Relaxed structures: NbMo3C2N2

In NbMo3C2N2, one C atom in 8 (next to 6 Mo) was replaced by B or P. All runs used one cell of 32 atoms, in which the atoms and the lattice relaxed.

NbMo3C2N2 (P3m1), relaxed in r2SCAN:
{"group": "P3m1", "cell": {"a": 2.902, "c": 11.446}, "sites": [["C", "1b", "1/3", "2/3", 0.6326], ["C", "1b", "1/3", "2/3", 0.8768], ["Mo", "1a", 0, 0, 0.2464], ["Mo", "1a", 0, 0, 0.7519], ["Mo", "1a", 0, 0, 0.9973], ["N", "1c", "2/3", "1/3", 0.1305], ["N", "1c", "2/3", "1/3", 0.3636], ["Nb", "1a", 0, 0, 0.501]]}

NbMo3C2N2 (P3m1), relaxed in PBE:
{"group": "P3m1", "cell": {"a": 2.909, "c": 11.47}, "sites": [["C", "1b", "1/3", "2/3", 0.1235], ["C", "1b", "1/3", "2/3", 0.3677], ["Mo", "1a", 0, 0, 0.0025], ["Mo", "1a", 0, 0, 0.2481], ["Mo", "1a", 0, 0, 0.7535], ["N", "1c", "2/3", "1/3", 0.6358], ["N", "1c", "2/3", "1/3", 0.8698], ["Nb", "1a", 0, 0, 0.4991]]}

NbMo3C2N2 (P3m1), relaxed in r2SCAN+rVV10:
{"group": "P3m1", "cell": {"a": 2.896, "c": 11.431}, "sites": [["C", "1b", "1/3", "2/3", 0.6325], ["C", "1b", "1/3", "2/3", 0.8767], ["Mo", "1a", 0, 0, 0.2464], ["Mo", "1a", 0, 0, 0.7519], ["Mo", "1a", 0, 0, 0.9976], ["N", "1c", "2/3", "1/3", 0.1303], ["N", "1c", "2/3", "1/3", 0.3637], ["Nb", "1a", 0, 0, 0.5008]]}

B substituting for C (next to 6 Mo) in NbMo3C2N2 (P3m1), 1 in 8, relaxed in r2SCAN:
{"group": "P3m1", "cell": {"a": 5.815, "c": 11.465}, "sites": [["B", "1a", 0, 0, 0.1222], ["C", "1a", 0, 0, 0.3671], ["C", "3d", 0.0012, 0.5006, 0.3687], ["C", "3d", 0.5005, 0.0009, 0.1234], ["Mo", "1b", "1/3", "2/3", 0.0036], ["Mo", "1b", "1/3", "2/3", 0.2488], ["Mo", "1b", "1/3", "2/3", 0.7537], ["Mo", "3d", 0.3327, 0.1664, 0.7529], ["Mo", "3d", 0.3359, 0.168, 0.2493], ["Mo", "3d", 0.3406, 0.1703, 0.0011], ["N", "1c", "2/3", "1/3", 0.6361], ["N", "1c", "2/3", "1/3", 0.8676], ["N", "3d", 0.1665, 0.333, 0.8693], ["N", "3d", 0.1668, 0.3336, 0.6363], ["Nb", "1b", "1/3", "2/3", 0.4996], ["Nb", "3d", 0.3331, 0.1666, 0.4993]]}

B substituting for C (next to 6 Mo) in NbMo3C2N2 (P3m1), 1 in 8, relaxed in PBE:
{"group": "P3m1", "cell": {"a": 5.831, "c": 11.491}, "sites": [["B", "1a", 0, 0, 0.1225], ["C", "1a", 0, 0, 0.3674], ["C", "3d", 0.0012, 0.5006, 0.369], ["C", "3d", 0.5005, 0.0009, 0.1236], ["Mo", "1b", "1/3", "2/3", 0.0036], ["Mo", "1b", "1/3", "2/3", 0.2489], ["Mo", "1b", "1/3", "2/3", 0.7536], ["Mo", "3d", 0.3327, 0.1664, 0.7527], ["Mo", "3d", 0.3362, 0.1681, 0.2495], ["Mo", "3d", 0.3401, 0.17, 0.0009], ["N", "1c", "2/3", "1/3", 0.6356], ["N", "1c", "2/3", "1/3", 0.8677], ["N", "3d", 0.1665, 0.333, 0.8695], ["N", "3d", 0.1668, 0.3336, 0.6358], ["Nb", "1b", "1/3", "2/3", 0.4997], ["Nb", "3d", 0.3332, 0.1666, 0.4994]]}

B substituting for C (next to 6 Mo) in NbMo3C2N2 (P3m1), 1 in 8, relaxed in r2SCAN+rVV10:
{"group": "P3m1", "cell": {"a": 5.804, "c": 11.451}, "sites": [["B", "1a", 0, 0, 0.1222], ["C", "1a", 0, 0, 0.3672], ["C", "3d", 0.0012, 0.5006, 0.3688], ["C", "3d", 0.5004, 0.0009, 0.1234], ["Mo", "1b", "1/3", "2/3", 0.0034], ["Mo", "1b", "1/3", "2/3", 0.2488], ["Mo", "1b", "1/3", "2/3", 0.7537], ["Mo", "3d", 0.3328, 0.1664, 0.7529], ["Mo", "3d", 0.3359, 0.168, 0.2493], ["Mo", "3d", 0.3404, 0.1702, 0.0009], ["N", "1c", "2/3", "1/3", 0.636], ["N", "1c", "2/3", "1/3", 0.8677], ["N", "3d", 0.1665, 0.3329, 0.8694], ["N", "3d", 0.1668, 0.3336, 0.6362], ["Nb", "1b", "1/3", "2/3", 0.4998], ["Nb", "3d", 0.3331, 0.1666, 0.4994]]}

P substituting for C (next to 6 Mo) in NbMo3C2N2 (P3m1), 1 in 8, relaxed in r2SCAN:
{"group": "P3m1", "cell": {"a": 5.859, "c": 11.542}, "sites": [["C", "1a", 0, 0, 0.3693], ["C", "3d", 0.0028, 0.5014, 0.3707], ["C", "3d", 0.5011, 0.0021, 0.1237], ["Mo", "1b", "1/3", "2/3", 0.0015], ["Mo", "1b", "1/3", "2/3", 0.2488], ["Mo", "1b", "1/3", "2/3", 0.7528], ["Mo", "3d", 0.3321, 0.1661, 0.7519], ["Mo", "3d", 0.3439, 0.1719, 0.2541], ["Mo", "3d", 0.3691, 0.1845, 0.9982], ["N", "1c", "2/3", "1/3", 0.6354], ["N", "1c", "2/3", "1/3", 0.861], ["N", "3d", 0.1669, 0.3339, 0.6365], ["N", "3d", 0.1678, 0.3356, 0.8676], ["Nb", "1b", "1/3", "2/3", 0.5], ["Nb", "3d", 0.3309, 0.1654, 0.5011], ["P", "1a", 0, 0, 0.1197]]}

P substituting for C (next to 6 Mo) in NbMo3C2N2 (P3m1), 1 in 8, relaxed in PBE:
{"group": "P3m1", "cell": {"a": 5.873, "c": 11.564}, "sites": [["C", "1a", 0, 0, 0.3697], ["C", "3d", 0.0029, 0.5014, 0.371], ["C", "3d", 0.5009, 0.0019, 0.1236], ["Mo", "1b", "1/3", "2/3", 0.0019], ["Mo", "1b", "1/3", "2/3", 0.2487], ["Mo", "1b", "1/3", "2/3", 0.7527], ["Mo", "3d", 0.3321, 0.1661, 0.7519], ["Mo", "3d", 0.3446, 0.1723, 0.2541], ["Mo", "3d", 0.3645, 0.1823, 0.9974], ["N", "1c", "2/3", "1/3", 0.6351], ["N", "1c", "2/3", "1/3", 0.8624], ["N", "3d", 0.1668, 0.3337, 0.6358], ["N", "3d", 0.1678, 0.3356, 0.8678], ["Nb", "1b", "1/3", "2/3", 0.5001], ["Nb", "3d", 0.3315, 0.1657, 0.5011], ["P", "1a", 0, 0, 0.1212]]}

P substituting for C (next to 6 Mo) in NbMo3C2N2 (P3m1), 1 in 8, relaxed in r2SCAN+rVV10:
{"group": "P3m1", "cell": {"a": 5.847, "c": 11.526}, "sites": [["C", "1a", 0, 0, 0.3693], ["C", "3d", 0.0028, 0.5014, 0.3708], ["C", "3d", 0.501, 0.002, 0.1236], ["Mo", "1b", "1/3", "2/3", 0.0015], ["Mo", "1b", "1/3", "2/3", 0.2487], ["Mo", "1b", "1/3", "2/3", 0.7529], ["Mo", "3d", 0.3321, 0.1661, 0.7519], ["Mo", "3d", 0.3439, 0.172, 0.2541], ["Mo", "3d", 0.3679, 0.1839, 0.9978], ["N", "1c", "2/3", "1/3", 0.6353], ["N", "1c", "2/3", "1/3", 0.8611], ["N", "3d", 0.1669, 0.3339, 0.6364], ["N", "3d", 0.1677, 0.3354, 0.8679], ["Nb", "1b", "1/3", "2/3", 0.5002], ["Nb", "3d", 0.331, 0.1655, 0.5012], ["P", "1a", 0, 0, 0.1199]]}
